Relaxed structures: NiAl

In NiAl, one Ni atom in 16 was replaced by Be, Rh or Ta. All runs used one cell of 32 atoms, in which the atoms and the lattice relaxed.

Be substituting for Ni in NiAl (Pm-3m), 1 in 16, relaxed in r2SCAN:
{"group": "Fm-3m", "cell": {"a": 11.451}, "sites": [["Al", "32f", 0.1247, 0.1247, 0.3753], ["Al", "32f", 0.1258, 0.1258, 0.1258], ["Be", "4a", 0, 0, 0], ["Ni", "4b", 0, 0, 0.5], ["Ni", "8c", 0.25, 0.25, 0.25], ["Ni", "24d", 0, 0.25, 0.25], ["Ni", "24e", 0, 0, 0.2479]]}

Be substituting for Ni in NiAl (Pm-3m), 1 in 16, relaxed in PBEsol:
{"group": "Fm-3m", "cell": {"a": 11.448}, "sites": [["Al", "32f", 0.1247, 0.1247, 0.3753], ["Al", "32f", 0.1259, 0.1259, 0.1259], ["Be", "4a", 0, 0, 0], ["Ni", "4b", 0, 0, 0.5], ["Ni", "8c", 0.25, 0.25, 0.25], ["Ni", "24d", 0, 0.25, 0.25], ["Ni", "24e", 0, 0, 0.2476]]}

Be substituting for Ni in NiAl (Pm-3m), 1 in 16, relaxed in HSE06:
{"group": "Fm-3m", "cell": {"a": 11.46}, "sites": [["Al", "32f", 0.1245, 0.1245, 0.3755], ["Al", "32f", 0.1261, 0.1261, 0.1261], ["Be", "4a", 0, 0, 0], ["Ni", "4b", 0, 0, 0.5], ["Ni", "8c", 0.25, 0.25, 0.25], ["Ni", "24d", 0, 0.25, 0.25], ["Ni", "24e", 0, 0, 0.2471]]}

Rh substituting for Ni in NiAl (Pm-3m), 1 in 16, relaxed in r2SCAN:
{"group": "Fm-3m", "cell": {"a": 11.49}, "sites": [["Al", "32f", 0.1244, 0.1244, 0.3756], ["Al", "32f", 0.1271, 0.1271, 0.1271], ["Ni", "4b", 0, 0, 0.5], ["Ni", "8c", 0.25, 0.25, 0.25], ["Ni", "24d", 0, 0.25, 0.25], ["Ni", "24e", 0, 0, 0.2484], ["Rh", "4a", 0, 0, 0]]}

Rh substituting for Ni in NiAl (Pm-3m), 1 in 16, relaxed in PBEsol:
{"group": "Fm-3m", "cell": {"a": 11.484}, "sites": [["Al", "32f", 0.1244, 0.1244, 0.3756], ["Al", "32f", 0.1271, 0.1271, 0.1271], ["Ni", "4b", 0, 0, 0.5], ["Ni", "8c", 0.25, 0.25, 0.25], ["Ni", "24d", 0, 0.25, 0.25], ["Ni", "24e", 0, 0, 0.2484], ["Rh", "4a", 0, 0, 0]]}

Rh substituting for Ni in NiAl (Pm-3m), 1 in 16, relaxed in HSE06:
{"group": "Fm-3m", "cell": {"a": 11.493}, "sites": [["Al", "32f", 0.1242, 0.1242, 0.3758], ["Al", "32f", 0.1272, 0.1272, 0.1272], ["Ni", "4b", 0, 0, 0.5], ["Ni", "8c", 0.25, 0.25, 0.25], ["Ni", "24d", 0, 0.25, 0.25], ["Ni", "24e", 0, 0, 0.2468], ["Rh", "4a", 0, 0, 0]]}

Ta substituting for Ni in NiAl (Pm-3m), 1 in 16, relaxed in r2SCAN:
{"group": "Fm-3m", "cell": {"a": 11.576}, "sites": [["Al", "32f", 0.1241, 0.1241, 0.3759], ["Al", "32f", 0.1306, 0.1306, 0.1306], ["Ni", "4b", 0, 0, 0.5], ["Ni", "8c", 0.25, 0.25, 0.25], ["Ni", "24d", 0, 0.25, 0.25], ["Ni", "24e", 0, 0, 0.2489], ["Ta", "4a", 0, 0, 0]]}

Ta substituting for Ni in NiAl (Pm-3m), 1 in 16, relaxed in PBEsol:
{"group": "Fm-3m", "cell": {"a": 11.569}, "sites": [["Al", "32f", 0.124, 0.124, 0.376], ["Al", "32f", 0.1305, 0.1305, 0.1305], ["Ni", "4b", 0, 0, 0.5], ["Ni", "8c", 0.25, 0.25, 0.25], ["Ni", "24d", 0, 0.25, 0.25], ["Ni", "24e", 0, 0, 0.2486], ["Ta", "4a", 0, 0, 0]]}

Ta substituting for Ni in NiAl (Pm-3m), 1 in 16, relaxed in HSE06:
{"group": "Fm-3m", "cell": {"a": 11.586}, "sites": [["Al", "32f", 0.1241, 0.1241, 0.3759], ["Al", "32f", 0.1307, 0.1307, 0.1307], ["Ni", "4b", 0, 0, 0.5], ["Ni", "8c", 0.25, 0.25, 0.25], ["Ni", "24d", 0, 0.25, 0.25], ["Ni", "24e", 0, 0, 0.2496], ["Ta", "4a", 0, 0, 0]]}
